Relaxed structures: Mg2PtAl

In Mg2PtAl, every Al atom was replaced by Si, Zn or Sn. Each began in the structure of Mg2PtAl, and the atoms and the lattice relaxed within its symmetry.

Mg2PtAl (P63/mmc), relaxed in LDA (VASP):
{"group": "P6_3/mmc", "cell": {"a": 4.318, "c": 8.5}, "sites": [["Al", "2b", 0, 0, 0.25], ["Mg", "4f", "1/3", "2/3", 0.5801], ["Pt", "2c", "1/3", "2/3", 0.25]]}

Mg2PtAl (P63/mmc), relaxed in r2SCAN-L (VASP):
{"group": "P6_3/mmc", "cell": {"a": 4.353, "c": 8.587}, "sites": [["Al", "2b", 0, 0, 0.25], ["Mg", "4f", "1/3", "2/3", 0.5813], ["Pt", "2c", "1/3", "2/3", 0.25]]}

Mg2PtAl (P63/mmc), relaxed in r2SCAN+D3(BJ)-ATM (our DFT code):
{"group": "P6_3/mmc", "cell": {"a": 4.34, "c": 8.579}, "sites": [["Al", "2b", 0, 0, 0.25], ["Mg", "4f", "1/3", "2/3", 0.581], ["Pt", "2c", "1/3", "2/3", 0.25]]}

Mg2PtAl (P63/mmc), relaxed in HISS (our DFT code):
{"group": "P6_3/mmc", "cell": {"a": 4.359, "c": 8.564}, "sites": [["Al", "2b", 0, 0, 0.25], ["Mg", "4f", "1/3", "2/3", 0.5809], ["Pt", "2c", "1/3", "2/3", 0.25]]}

Mg2PtAl (P63/mmc), relaxed in HSE06 (our DFT code):
{"group": "P6_3/mmc", "cell": {"a": 4.368, "c": 8.567}, "sites": [["Al", "2b", 0, 0, 0.25], ["Mg", "4f", "1/3", "2/3", 0.5806], ["Pt", "2c", "1/3", "2/3", 0.25]]}

Mg2PtSi (P63/mmc), relaxed in r2SCAN (our DFT code):
{"group": "P6_3/mmc", "cell": {"a": 4.275, "c": 8.517}, "sites": [["Mg", "4f", "1/3", "2/3", 0.5848], ["Pt", "2c", "1/3", "2/3", 0.25], ["Si", "2b", 0, 0, 0.25]]}

Mg2PtSi (P63/mmc), relaxed in r2SCAN-L (VASP):
{"group": "P6_3/mmc", "cell": {"a": 4.283, "c": 8.486}, "sites": [["Mg", "4f", "1/3", "2/3", 0.5848], ["Pt", "2c", "1/3", "2/3", 0.25], ["Si", "2b", 0, 0, 0.25]]}

Mg2PtSi (P63/mmc), relaxed in r2SCAN+D3(BJ)-ATM (our DFT code):
{"group": "P6_3/mmc", "cell": {"a": 4.262, "c": 8.464}, "sites": [["Mg", "4f", "1/3", "2/3", 0.5844], ["Pt", "2c", "1/3", "2/3", 0.25], ["Si", "2b", 0, 0, 0.25]]}

Mg2PtSi (P63/mmc), relaxed in HISS (our DFT code):
{"group": "P6_3/mmc", "cell": {"a": 4.257, "c": 8.494}, "sites": [["Mg", "4f", "1/3", "2/3", 0.585], ["Pt", "2c", "1/3", "2/3", 0.25], ["Si", "2b", 0, 0, 0.25]]}

Mg2PtSi (P63/mmc), relaxed in HSE06 (our DFT code):
{"group": "P6_3/mmc", "cell": {"a": 4.272, "c": 8.505}, "sites": [["Mg", "4f", "1/3", "2/3", 0.5845], ["Pt", "2c", "1/3", "2/3", 0.25], ["Si", "2b", 0, 0, 0.25]]}

Mg2PtZn (P63/mmc), relaxed in PBEsol (our DFT code):
{"group": "P6_3/mmc", "cell": {"a": 4.401, "c": 8.338}, "sites": [["Mg", "4f", "1/3", "2/3", 0.5832], ["Pt", "2c", "1/3", "2/3", 0.25], ["Zn", "2b", 0, 0, 0.25]]}

Mg2PtZn (P63/mmc), relaxed in LDA (VASP):
{"group": "P6_3/mmc", "cell": {"a": 4.359, "c": 8.259}, "sites": [["Mg", "4f", "1/3", "2/3", 0.5833], ["Pt", "2c", "1/3", "2/3", 0.25], ["Zn", "2b", 0, 0, 0.25]]}

Mg2PtZn (P63/mmc), relaxed in r2SCAN-L (VASP):
{"group": "P6_3/mmc", "cell": {"a": 4.439, "c": 8.311}, "sites": [["Mg", "4f", "1/3", "2/3", 0.5834], ["Pt", "2c", "1/3", "2/3", 0.25], ["Zn", "2b", 0, 0, 0.25]]}

Mg2PtZn (P63/mmc), relaxed in r2SCAN+D3(BJ)-ATM (our DFT code):
{"group": "P6_3/mmc", "cell": {"a": 4.404, "c": 8.298}, "sites": [["Mg", "4f", "1/3", "2/3", 0.5835], ["Pt", "2c", "1/3", "2/3", 0.25], ["Zn", "2b", 0, 0, 0.25]]}

Mg2PtZn (P63/mmc), relaxed in HISS (our DFT code):
{"group": "P6_3/mmc", "cell": {"a": 4.408, "c": 8.466}, "sites": [["Mg", "4f", "1/3", "2/3", 0.5831], ["Pt", "2c", "1/3", "2/3", 0.25], ["Zn", "2b", 0, 0, 0.25]]}

Mg2PtZn (P63/mmc), relaxed in HSE06 (our DFT code):
{"group": "P6_3/mmc", "cell": {"a": 4.418, "c": 8.461}, "sites": [["Mg", "4f", "1/3", "2/3", 0.5826], ["Pt", "2c", "1/3", "2/3", 0.25], ["Zn", "2b", 0, 0, 0.25]]}

Mg2PtSn (P63/mmc), relaxed in LDA (VASP):
{"group": "P6_3/mmc", "cell": {"a": 4.57, "c": 8.353}, "sites": [["Mg", "4f", "1/3", "2/3", 0.5755], ["Pt", "2c", "1/3", "2/3", 0.25], ["Sn", "2b", 0, 0, 0.25]]}

Mg2PtSn (P63/mmc), relaxed in r2SCAN-L (VASP):
{"group": "P6_3/mmc", "cell": {"a": 4.629, "c": 8.445}, "sites": [["Mg", "4f", "1/3", "2/3", 0.5759], ["Pt", "2c", "1/3", "2/3", 0.25], ["Sn", "2b", 0, 0, 0.25]]}

Mg2PtSn (P63/mmc), relaxed in r2SCAN+D3(BJ)-ATM (our DFT code):
{"group": "P6_3/mmc", "cell": {"a": 4.595, "c": 8.42}, "sites": [["Mg", "4f", "1/3", "2/3", 0.5762], ["Pt", "2c", "1/3", "2/3", 0.25], ["Sn", "2b", 0, 0, 0.25]]}

Mg2PtSn (P63/mmc), relaxed in HISS (our DFT code):
{"group": "P6_3/mmc", "cell": {"a": 4.59, "c": 8.452}, "sites": [["Mg", "4f", "1/3", "2/3", 0.5767], ["Pt", "2c", "1/3", "2/3", 0.25], ["Sn", "2b", 0, 0, 0.25]]}

Mg2PtSn (P63/mmc), relaxed in HSE06 (our DFT code):
{"group": "P6_3/mmc", "cell": {"a": 4.607, "c": 8.457}, "sites": [["Mg", "4f", "1/3", "2/3", 0.5761], ["Pt", "2c", "1/3", "2/3", 0.25], ["Sn", "2b", 0, 0, 0.25]]}

Mg2PtSi (P63/mmc), held on the lattice of Mg2PtAl, relaxed in r2SCAN (our DFT code):
{"group": "P6_3/mmc", "cell": {"a": 4.353, "c": 8.631}, "sites": [["Mg", "4f", "1/3", "2/3", 0.5857], ["Pt", "2c", "1/3", "2/3", 0.25], ["Si", "2b", 0, 0, 0.25]]}

Mg2PtSi (P63/mmc), held on the lattice of Mg2PtAl, relaxed in PBEsol (our DFT code):
{"group": "P6_3/mmc", "cell": {"a": 4.351, "c": 8.584}, "sites": [["Mg", "4f", "1/3", "2/3", 0.5843], ["Pt", "2c", "1/3", "2/3", 0.25], ["Si", "2b", 0, 0, 0.25]]}

Mg2PtSi (P63/mmc), held on the lattice of Mg2PtAl, relaxed in LDA (VASP):
{"group": "P6_3/mmc", "cell": {"a": 4.318, "c": 8.5}, "sites": [["Mg", "4f", "1/3", "2/3", 0.5841], ["Pt", "2c", "1/3", "2/3", 0.25], ["Si", "2b", 0, 0, 0.25]]}

Mg2PtSi (P63/mmc), held on the lattice of Mg2PtAl, relaxed in r2SCAN-L (VASP):
{"group": "P6_3/mmc", "cell": {"a": 4.353, "c": 8.587}, "sites": [["Mg", "4f", "1/3", "2/3", 0.5854], ["Pt", "2c", "1/3", "2/3", 0.25], ["Si", "2b", 0, 0, 0.25]]}

Mg2PtSi (P63/mmc), held on the lattice of Mg2PtAl, relaxed in r2SCAN+D3(BJ)-ATM (our DFT code):
{"group": "P6_3/mmc", "cell": {"a": 4.34, "c": 8.578}, "sites": [["Mg", "4f", "1/3", "2/3", 0.5853], ["Pt", "2c", "1/3", "2/3", 0.25], ["Si", "2b", 0, 0, 0.25]]}

Mg2PtSi (P63/mmc), held on the lattice of Mg2PtAl, relaxed in HISS (our DFT code):
{"group": "P6_3/mmc", "cell": {"a": 4.359, "c": 8.564}, "sites": [["Mg", "4f", "1/3", "2/3", 0.5852], ["Pt", "2c", "1/3", "2/3", 0.25], ["Si", "2b", 0, 0, 0.25]]}

Mg2PtSi (P63/mmc), held on the lattice of Mg2PtAl, relaxed in HSE06 (our DFT code):
{"group": "P6_3/mmc", "cell": {"a": 4.368, "c": 8.567}, "sites": [["Mg", "4f", "1/3", "2/3", 0.5847], ["Pt", "2c", "1/3", "2/3", 0.25], ["Si", "2b", 0, 0, 0.25]]}
